Computed properties of MoAlN2 (I41/amd)

This crystal was derived from NbAlN2 (I41/amd; itself made from TiNbN2 by substitution) by replacing Nb by Mo.

The DFT code relaxed the cell in r2SCAN, with the DFT code's soft PAW datasets, plane waves to 500 eV, Gaussian smearing of 0.1 eV. A copy was also relaxed with the hybrid HSE06, PBEsol and the machine-learned potential PET-OMat-S.

Computing times, on virtual CPUs of a shared AMD EPYC server
Method | k-points | One run
r2SCAN | 12×12×12 | 69 s on 1 CPU
PBEsol | 12×12×12 | 42 s on 1 CPU
r2SCAN+rVV10 | 12×12×12 | 97 s on 1 CPU
HSE06 | 10×10×10 | 49 s on 8 CPUs
PET-OMat-S | n/a | under 1 s on 1 CPU
PBEsol+DMFT (w2dynamics) | 12×12×12 | not given
One run is the wall time to compute the 8-atom cell from scratch, at fixed geometry with those k-points, plus any analysis of its bands, orbitals and charges, which differs between methods. DMFT's k-points and times are for primitive cells, which can have fewer atoms, and one run covers its bands and all the iterations of its loop.

HSE06 tends to make a metal's bands too wide and its moments too large, so a GGA is often nearer to measurement. The density of states is a broadened average over interpolated bands, and can be 20% or more from the value at the Fermi level itself.

Property | r2SCAN | HSE06 | PBEsol | PET-OMat-S
Formation energy (eV/atom) | −0.683 | −0.559 | −0.705 | −0.623
Volume per atom (Å³) | 9.31 | 9.14 | 9.20 | 9.41
Density of states at E_F (states/eV per atom) | 0.33 | 0.27 | 0.34 | n/a
Highest phonon at Γ (cm⁻¹) | n/a | n/a | 699 | 667

It has no band gap in r2SCAN, and the states at the Fermi level are mainly Mo d. It has none in HSE06 either. Dynamical mean-field theory (PBEsol+DMFT in w2dynamics; U = 3.7 eV and J = 0.53 eV on Mo d; a static U of 6 eV on N p) describes the paramagnet at 600 K. Such results depend on U and J, and some true Mott insulators stay metals. The paramagnet is a Fermi liquid. It has a mass enhancement of 1.3 and no large unscreened d moment.

At 0 K, PBEsol finds it unstable, with imaginary vibration at the zone centre (down to 125i cm⁻¹).

The crystal is tetragonal, I41/amd (No. 141, origin choice 1), with a = 4.261 Å, c = 8.205 Å. Its sites are N 8e (0, 0, 0.232); Al 4a (0, 0, 0); Mo 4b (0, 0, 1/2).